Relaxed structures: BC2N

In strained BC2N, one N atom in 8 was replaced by O or P. All runs used one cell of 32 atoms, in which the atoms and the lattice normal to the strained plane relaxed.

BC2N (P2221), under -0.8% of biaxial strain in the (010) plane, relaxed in PBEsol:
{"group": "P222_1", "cell": {"a": 3.553, "b": 3.639, "c": 3.559}, "sites": [["B", "2a", 0.252, 0, 0], ["C", "2b", 0.2541, 0.5, 0.5], ["C", "2d", 0.5, 0.2582, 0.25], ["N", "2c", 0, 0.2592, 0.75]]}

O substituting for N in BC2N (P2221), under -0.8% of biaxial strain in the (010) plane, 1 in 8, spin-polarized, relaxed in PBEsol:
32
Lattice="-3.553 -3.5586 3.6726 -3.553 3.5586 -3.6726 3.553 -3.5586 -3.6726" pbc="T T T"
O 0 0 -6.628
C -1.047 -1.041 -5.361
N -0.021 -1.785 -4.614
C -1.775 -0.005 -4.617
B -0.905 -2.687 -3.654
B 2.656 -2.664 -3.718
B -2.668 -0.893 -3.658
B -0.895 0.891 -3.67
N 0 -3.559 -2.717
C -1.763 -1.762 -2.707
N -3.553 0 -2.721
N 0 0 -2.719
C -1.793 1.794 -2.727
C -0.909 -4.442 -1.841
C 0.909 -2.675 -1.841
C -4.451 -0.896 -1.843
C -0.892 -0.873 -1.842
C -2.655 0.896 -1.843
C -2.506 -2.518 -1.688
N -0.007 -5.326 -0.97
N 0.007 -1.792 -0.97
C -5.319 -0.011 -0.965
C -1.787 0.011 -0.965
C -1.778 -3.554 -0.944
N -3.532 -1.774 -0.941
B -2.658 -4.45 0.002
B -0.885 -2.666 0.014
B -6.209 -0.894 -0.046
B -2.648 -0.871 0.018
C -1.76 -5.353 0.945
C -1.79 -1.796 0.966
C -2.661 -2.686 1.831

P substituting for N in BC2N (P2221), under -0.8% of biaxial strain in the (010) plane, 1 in 8, relaxed in PBEsol:
32
Lattice="-3.553 -3.5586 3.7195 -3.553 3.5586 -3.7195 3.553 -3.5586 -3.7195" pbc="T T T"
P 0 0 -6.515
C -0.986 -0.987 -5.483
N -0.014 -1.816 -4.644
C -1.805 -0.006 -4.648
B -2.558 2.545 -3.845
B -0.896 -2.684 -3.702
B -2.673 -0.88 -3.701
B -0.885 0.88 -3.709
N 0 -3.559 -2.755
C -1.752 1.751 -2.754
C -1.748 -1.745 -2.74
N -3.553 0 -2.75
N 0 0 -2.745
C -0.894 -4.434 -1.873
C 0.894 -2.684 -1.873
C -4.444 -0.874 -1.87
C -0.883 -0.87 -1.873
C -2.662 0.874 -1.87
C -2.567 -2.571 -1.763
N -0.017 -5.301 -1.002
N 0.017 -1.817 -1.002
C -5.307 -0.009 -0.987
C -1.799 0.009 -0.987
C -1.748 -3.552 -0.928
N -3.539 -1.743 -0.924
B -0.995 -6.104 -0.125
B -2.668 -4.438 0.01
B -0.88 -2.679 0.018
B -2.657 -0.875 0.017
C -1.801 -5.309 0.965
C -1.805 -1.814 0.979
C -2.67 -2.689 1.847
